CuAl2CGe (P3m1)

This crystal was modelled from MgAl2CGe (P3m1; itself made from MgAl2C2 by substitution) by replacing Mg by Cu.

Structure relaxed by PBE in the program GPAW. Relaxed separately: the machine-learned potential PET-OMAD-S.

Computing times, on virtual CPUs of a shared server
Method | k-points | One run
PBE (GPAW) | 12×12×6 | 2.3 min on 2 CPUs
r2SCAN (VASP) | 12×12×6 | not given
PET-OMAD-S | n/a | under 1 s on 1 CPU
One run is the wall time to compute the 5-atom cell from scratch, at fixed geometry with those k-points, plus any analysis of its bands, orbitals and charges, which differs between methods.

A machine-learned potential finds that this structure, once disturbed, distorts and gains at least 114 meV per atom. The density of states is a broadened average over interpolated bands, and can be 20% or more from the value at the Fermi level itself. The formation energy's elemental references include diamond-cubic C.

The crystal is trigonal (P3m1). Its primitive cell in extended XYZ format, in Å:
5
Lattice="3.4866 0 0 -1.7433 3.0195 0 0 0 7.1435" pbc="T T T"
C 0 2.013 2.185
Cu 0 0 0.149
Al 1.743 1.007 1.952
Al 0 2.013 4.175
Ge 1.743 1.007 5.826

At 0 K, PET-OMAD-S finds it unstable against strain. In PBE it is unstable against its elements.

Formation energy (eV/atom): PBE gives 0.260, PET-OMAD-S gives 0.256
Volume per atom (Å³): PBE gives 15.04, PET-OMAD-S gives 14.50
Density of states at E_F (states/eV per atom): PBE gives 0.25

It has no band gap in PBE.